Relaxed structures: CuZn

The amount of Li in CuZn was varied, by putting it in place of one Zn atom in cells of 32, 16 and 8 atoms. In each cell the atoms and the lattice relaxed.

CuZn (Pm-3m), relaxed in MS2 (GPAW):
{"group": "Pm-3m", "cell": {"a": 2.904}, "sites": [["Cu", "1a", 0, 0, 0], ["Zn", "1b", 0.5, 0.5, 0.5]]}

Li substituting for Zn in CuZn (Pm-3m), 6.25% Li, relaxed in r2SCAN (VASP):
{"group": "Fm-3m", "cell": {"a": 11.685}, "sites": [["Cu", "32f", 0.1246, 0.1246, 0.3754], ["Cu", "32f", 0.1255, 0.1255, 0.1255], ["Li", "4a", 0, 0, 0], ["Zn", "4b", 0, 0, 0.5], ["Zn", "8c", 0.25, 0.25, 0.25], ["Zn", "24d", 0, 0.25, 0.25], ["Zn", "24e", 0, 0, 0.248]]}

Li substituting for Zn in CuZn (Pm-3m), 6.25% Li, relaxed in PBEsol (VASP):
{"group": "Fm-3m", "cell": {"a": 11.647}, "sites": [["Cu", "32f", 0.1246, 0.1246, 0.3754], ["Cu", "32f", 0.1254, 0.1254, 0.1254], ["Li", "4a", 0, 0, 0], ["Zn", "4b", 0, 0, 0.5], ["Zn", "8c", 0.25, 0.25, 0.25], ["Zn", "24d", 0, 0.25, 0.25], ["Zn", "24e", 0, 0, 0.248]]}

Li substituting for Zn in CuZn (Pm-3m), 12.5% Li, relaxed in r2SCAN (VASP):
{"group": "Pm-3m", "cell": {"a": 5.84}, "sites": [["Cu", "8g", 0.2499, 0.2499, 0.2499], ["Li", "1a", 0, 0, 0], ["Zn", "1b", 0.5, 0.5, 0.5], ["Zn", "3c", 0, 0.5, 0.5], ["Zn", "3d", 0, 0, 0.5]]}

Li substituting for Zn in CuZn (Pm-3m), 12.5% Li, relaxed in PBEsol (VASP):
{"group": "Pm-3m", "cell": {"a": 5.817}, "sites": [["Cu", "8g", 0.2497, 0.2497, 0.2497], ["Li", "1a", 0, 0, 0], ["Zn", "1b", 0.5, 0.5, 0.5], ["Zn", "3c", 0, 0.5, 0.5], ["Zn", "3d", 0, 0, 0.5]]}

Li substituting for Zn in CuZn (Pm-3m), 25% Li, relaxed in r2SCAN (VASP):
{"group": "Im-3m", "cell": {"a": 5.826}, "sites": [["Cu", "8c", 0.25, 0.25, 0.25], ["Li", "2a", 0, 0, 0], ["Zn", "6b", 0, 0, 0.5]]}

Li substituting for Zn in CuZn (Pm-3m), 25% Li, relaxed in PBEsol (VASP):
{"group": "Im-3m", "cell": {"a": 5.803}, "sites": [["Cu", "8c", 0.25, 0.25, 0.25], ["Li", "2a", 0, 0, 0], ["Zn", "6b", 0, 0, 0.5]]}

Li substituting for Zn in CuZn (Pm-3m), 25% Li, relaxed in WC (GPAW):
{"group": "Im-3m", "cell": {"a": 5.817}, "sites": [["Cu", "8c", 0.25, 0.25, 0.25], ["Li", "2a", 0, 0, 0], ["Zn", "6b", 0, 0, 0.5]]}

Li substituting for Zn in CuZn (Pm-3m), 25% Li, relaxed in MS2 (GPAW):
{"group": "Im-3m", "cell": {"a": 5.789}, "sites": [["Cu", "8c", 0.25, 0.25, 0.25], ["Li", "2a", 0, 0, 0], ["Zn", "6b", 0, 0, 0.5]]}
